Relaxed structures: Ta7Co6

Biaxial strain was applied to Ta7Co6 in the (0001) plane. Positive strain is tensile. The atoms and the rest of the lattice relaxed, so that the only stress is the imposed one.

Ta7Co6 (R-3m), -1% biaxial strain in the (0001) plane, relaxed in r2SCAN (VASP):
{"group": "R-3m", "cell": {"a": 4.886, "c": 26.234}, "sites": [["Co", "18h", 0.0076, 0.5038, 0.4116], ["Ta", "3a", 0, 0, 0], ["Ta", "6c", 0, 0, 0.1663], ["Ta", "6c", 0, 0, 0.3464], ["Ta", "6c", 0, 0, 0.4499]]}

Ta7Co6 (R-3m), -1% biaxial strain in the (0001) plane, relaxed in PBEsol (VASP):
{"group": "R-3m", "cell": {"a": 4.854, "c": 26.14}, "sites": [["Co", "18h", 0.0073, 0.5036, 0.4117], ["Ta", "3a", 0, 0, 0], ["Ta", "6c", 0, 0, 0.1663], ["Ta", "6c", 0, 0, 0.3464], ["Ta", "6c", 0, 0, 0.45]]}

Ta7Co6 (R-3m), -0.5% biaxial strain in the (0001) plane, relaxed in r2SCAN (VASP):
{"group": "R-3m", "cell": {"a": 4.91, "c": 26.134}, "sites": [["Co", "18h", 0.0077, 0.5038, 0.4117], ["Ta", "3a", 0, 0, 0], ["Ta", "6c", 0, 0, 0.1662], ["Ta", "6c", 0, 0, 0.346], ["Ta", "6c", 0, 0, 0.4498]]}

Ta7Co6 (R-3m), -0.5% biaxial strain in the (0001) plane, relaxed in PBEsol (VASP):
{"group": "R-3m", "cell": {"a": 4.879, "c": 26.039}, "sites": [["Co", "18h", 0.0074, 0.5037, 0.4118], ["Ta", "3a", 0, 0, 0], ["Ta", "6c", 0, 0, 0.1663], ["Ta", "6c", 0, 0, 0.3461], ["Ta", "6c", 0, 0, 0.4499]]}

Ta7Co6 (R-3m), +0.5% biaxial strain in the (0001) plane, relaxed in r2SCAN (VASP):
{"group": "R-3m", "cell": {"a": 4.96, "c": 25.939}, "sites": [["Co", "18h", 0.0078, 0.5039, 0.4117], ["Ta", "3a", 0, 0, 0], ["Ta", "6c", 0, 0, 0.1662], ["Ta", "6c", 0, 0, 0.3453], ["Ta", "6c", 0, 0, 0.4497]]}

Ta7Co6 (R-3m), +0.5% biaxial strain in the (0001) plane, relaxed in PBEsol (VASP):
{"group": "R-3m", "cell": {"a": 4.928, "c": 25.838}, "sites": [["Co", "18h", 0.0076, 0.5038, 0.4118], ["Ta", "3a", 0, 0, 0], ["Ta", "6c", 0, 0, 0.1663], ["Ta", "6c", 0, 0, 0.3454], ["Ta", "6c", 0, 0, 0.4497]]}

Ta7Co6 (R-3m), +1% biaxial strain in the (0001) plane, relaxed in r2SCAN (VASP):
{"group": "R-3m", "cell": {"a": 4.984, "c": 25.843}, "sites": [["Co", "18h", 0.0079, 0.504, 0.4118], ["Ta", "3a", 0, 0, 0], ["Ta", "6c", 0, 0, 0.1662], ["Ta", "6c", 0, 0, 0.345], ["Ta", "6c", 0, 0, 0.4496]]}

Ta7Co6 (R-3m), +1% biaxial strain in the (0001) plane, relaxed in PBEsol (VASP):
{"group": "R-3m", "cell": {"a": 4.952, "c": 25.741}, "sites": [["Co", "18h", 0.0078, 0.5039, 0.4119], ["Ta", "3a", 0, 0, 0], ["Ta", "6c", 0, 0, 0.1663], ["Ta", "6c", 0, 0, 0.3451], ["Ta", "6c", 0, 0, 0.4496]]}

Ta7Co6 (R-3m), +1% biaxial strain in the (0001) plane, other dimensions held, relaxed in r2SCAN (VASP):
{"group": "R-3m", "cell": {"a": 4.984, "c": 26.037}, "sites": [["Co", "18h", 0.0078, 0.5039, 0.4118], ["Ta", "3a", 0, 0, 0], ["Ta", "6c", 0, 0, 0.1662], ["Ta", "6c", 0, 0, 0.3451], ["Ta", "6c", 0, 0, 0.4496]]}

Ta7Co6 (R-3m), +1% biaxial strain in the (0001) plane, other dimensions held, relaxed in PBEsol (VASP):
{"group": "R-3m", "cell": {"a": 4.952, "c": 25.937}, "sites": [["Co", "18h", 0.0076, 0.5038, 0.4119], ["Ta", "3a", 0, 0, 0], ["Ta", "6c", 0, 0, 0.1663], ["Ta", "6c", 0, 0, 0.3452], ["Ta", "6c", 0, 0, 0.4496]]}
